Relaxed structures: Ti3WSi8

In Ti3WSi8, one Si atom in 16 (next to 9 Si, 4 Ti and 1 W) was replaced by Al, Ge or In. All runs used one cell of 24 atoms, in which the atoms and the lattice relaxed.

Ti3WSi8 (C222), relaxed in r2SCAN+D3(BJ)-ATM:
{"group": "C222", "cell": {"a": 8.159, "b": 8.486, "c": 4.708}, "sites": [["Si", "4e", 0.1638, 0, 0], ["Si", "4f", 0.16, 0.5, 0.5], ["Si", "8l", 0.0927, 0.2498, 0.7531], ["Ti", "2b", 0, 0.5, 0], ["Ti", "4k", 0.25, 0.25, 0.2514], ["W", "2d", 0, 0, 0.5]]}

Al substituting for Si (next to 9 Si, 4 Ti and 1 W) in Ti3WSi8 (C222), 1 in 16, relaxed in r2SCAN:
24
Lattice="4.1049 -4.2812 4.7587 4.0908 4.2576 4.7496 -4.1054 4.2712 4.7501" pbc="T T T"
W -0.007 0.005 2.375
Si 0.721 2.142 3.607
Si 1.324 0.014 4.769
Ti 4.097 -0.013 4.754
Si -2.732 4.249 4.753
Si 3.346 -2.152 5.929
Al -0.708 2.13 5.935
Ti 2.098 2.122 5.949
Si 4.841 2.13 5.932
Si 2.777 -0.016 7.132
Si 5.466 0.004 7.127
Si 1.291 4.23 7.105
Si -1.361 4.277 7.127
Si 0.728 2.102 8.307
Si 3.329 2.14 8.331
Ti 6.119 2.131 8.341
Si -0.776 6.381 8.328
Ti 2.017 6.374 8.274
Ti 4.109 0.038 9.482
Si 6.869 -0.02 9.502
Si 2.74 4.249 9.503
Ti 2.036 2.122 10.704
Si 4.849 2.12 10.68
W 4.104 4.193 11.907

Al substituting for Si (next to 9 Si, 4 Ti and 1 W) in Ti3WSi8 (C222), 1 in 16, relaxed in PBEsol:
24
Lattice="4.0835 -4.2723 4.7455 4.0702 4.2493 4.7363 -4.0839 4.2621 4.7367" pbc="T T T"
W -0.007 0.005 2.368
Si 0.709 2.14 3.594
Ti 4.076 -0.013 4.741
Si -2.711 4.241 4.738
Si 1.329 0.013 4.755
Si 3.34 -2.145 5.91
Al -0.702 2.129 5.916
Ti 2.087 2.118 5.934
Si 4.806 2.123 5.913
Si 2.758 -0.016 7.112
Si 5.439 0.002 7.109
Si 1.295 4.223 7.087
Si -1.357 4.268 7.108
Ti 2.007 6.362 8.25
Si 0.715 2.1 8.29
Si 3.324 2.133 8.31
Ti 6.089 2.126 8.316
Si -0.759 6.366 8.307
Ti 4.089 0.036 9.456
Si 6.823 -0.02 9.476
Si 2.717 4.24 9.477
Si 4.813 2.113 10.648
Ti 2.026 2.118 10.675
W 4.083 4.187 11.873

Ge substituting for Si (next to 9 Si, 4 Ti and 1 W) in Ti3WSi8 (C222), 1 in 16, relaxed in r2SCAN:
24
Lattice="4.1161 -4.2667 4.7405 4.112 4.2627 4.7404 -4.1155 4.2666 4.74" pbc="T T T"
W 0.001 0 2.372
Si 0.784 2.136 3.548
Si 1.339 0 4.746
Si -2.774 4.261 4.74
Si 3.346 -2.138 5.912
Ge -0.752 2.139 5.908
Ti 2.062 2.131 5.932
Si 4.84 2.134 5.911
Si 2.802 -0.005 7.11
Si 5.433 0.002 7.105
Si -1.332 4.298 7.142
Si 1.31 4.261 7.107
Si 0.779 2.121 8.324
Si 3.353 2.128 8.303
Ti 6.163 2.131 8.301
Si -0.762 6.405 8.317
Ti 2.044 6.393 8.278
Ti 4.121 0.011 9.471
Si 6.884 -0.001 9.482
Si 2.758 4.239 9.455
Ti 0 4.264 9.481
Ti 2.06 2.13 10.669
Si 4.882 2.133 10.653
W 4.121 4.244 11.863

Ge substituting for Si (next to 9 Si, 4 Ti and 1 W) in Ti3WSi8 (C222), 1 in 16, relaxed in PBEsol:
24
Lattice="4.0895 -4.2596 4.7268 4.0859 4.2556 4.7264 -4.0892 4.2591 4.726" pbc="T T T"
W 0 0 2.364
Si 0.765 2.134 3.54
Si 1.34 0 4.733
Ti 4.088 -0.002 4.727
Si -2.744 4.253 4.727
Si 3.338 -2.132 5.893
Ge -0.736 2.137 5.889
Ti 2.049 2.127 5.916
Si 4.801 2.127 5.891
Si 2.776 -0.005 7.09
Si 5.407 0.002 7.085
Si -1.33 4.288 7.118
Si 1.309 4.254 7.086
Si 0.76 2.119 8.302
Si 3.344 2.122 8.281
Ti 6.125 2.128 8.274
Si -0.744 6.391 8.294
Ti 2.033 6.382 8.253
Ti 4.094 0.01 9.444
Si 2.729 4.233 9.429
Si 6.829 -0.001 9.454
Ti 2.046 2.126 10.64
Si 4.838 2.126 10.62
W 4.094 4.237 11.828

In substituting for Si (next to 9 Si, 4 Ti and 1 W) in Ti3WSi8 (C222), 1 in 16, relaxed in r2SCAN:
24
Lattice="4.1469 -4.3111 4.795 4.1239 4.2809 4.7877 -4.145 4.303 4.7861" pbc="T T T"
W -0.005 0.006 2.392
Si 0.769 2.166 3.587
Si 1.327 0.011 4.816
Ti 4.138 -0.016 4.794
Si -2.766 4.273 4.792
Si 3.373 -2.171 5.976
Ti 2.127 2.134 5.996
Si 4.81 2.141 5.979
In -0.721 2.164 5.975
Si 2.812 -0.023 7.184
Si 5.521 0 7.172
Si 1.301 4.255 7.157
Si -1.407 4.369 7.256
Ti 2.007 6.41 8.316
Si 0.772 2.1 8.407
Si 3.368 2.142 8.374
Ti 6.152 2.141 8.433
Si -0.778 6.431 8.415
Ti 4.174 0.076 9.526
Si 2.737 4.22 9.51
Si 6.943 -0.023 9.578
Ti 2.064 2.133 10.782
Si 4.892 2.133 10.767
W 4.166 4.176 12.033

In substituting for Si (next to 9 Si, 4 Ti and 1 W) in Ti3WSi8 (C222), 1 in 16, relaxed in PBEsol:
24
Lattice="4.1208 -4.3014 4.7805 4.0995 4.271 4.7716 -4.1188 4.2914 4.7699" pbc="T T T"
W -0.005 0.005 2.384
Si 0.753 2.162 3.574
Si 1.33 0.009 4.8
Ti 4.111 -0.017 4.779
Si -2.738 4.263 4.775
Si 3.366 -2.164 5.956
Ti 2.113 2.129 5.978
Si 4.778 2.132 5.957
In -0.713 2.158 5.953
Si 5.49 -0.001 7.149
Si 1.302 4.246 7.134
Si 2.788 -0.023 7.162
Si -1.399 4.354 7.226
Ti 1.999 6.395 8.288
Si 0.754 2.098 8.385
Si 3.36 2.134 8.35
Ti 6.119 2.135 8.402
Si -0.759 6.412 8.388
Si 6.888 -0.024 9.548
Ti 4.147 0.07 9.496
Si 2.712 4.212 9.484
Ti 2.053 2.127 10.749
Si 4.849 2.123 10.73
W 4.14 4.169 11.992

In substituting for Si (next to 9 Si, 4 Ti and 1 W) in Ti3WSi8 (C222), 1 in 16, relaxed in r2SCAN+D3(BJ)-ATM:
24
Lattice="4.1255 -4.2988 4.7756 4.1027 4.2687 4.7682 -4.1236 4.2906 4.7666" pbc="T T T"
W -0.005 0.006 2.382
Si 0.764 2.161 3.572
Si 1.322 0.011 4.796
Ti 4.117 -0.016 4.775
Si -2.749 4.261 4.772
In -0.717 2.159 5.95
Si 3.358 -2.164 5.951
Ti 2.115 2.128 5.972
Si 4.785 2.133 5.954
Si 5.491 0 7.142
Si 1.294 4.243 7.129
Si 2.798 -0.023 7.155
Si -1.397 4.357 7.226
Si 3.352 2.134 8.341
Ti 1.998 6.391 8.282
Si 0.766 2.095 8.375
Ti 6.122 2.134 8.397
Si -0.772 6.412 8.382
Si 6.904 -0.023 9.54
Ti 4.151 0.074 9.488
Si 2.722 4.207 9.474
Ti 2.054 2.127 10.739
Si 4.866 2.125 10.722
W 4.143 4.165 11.983
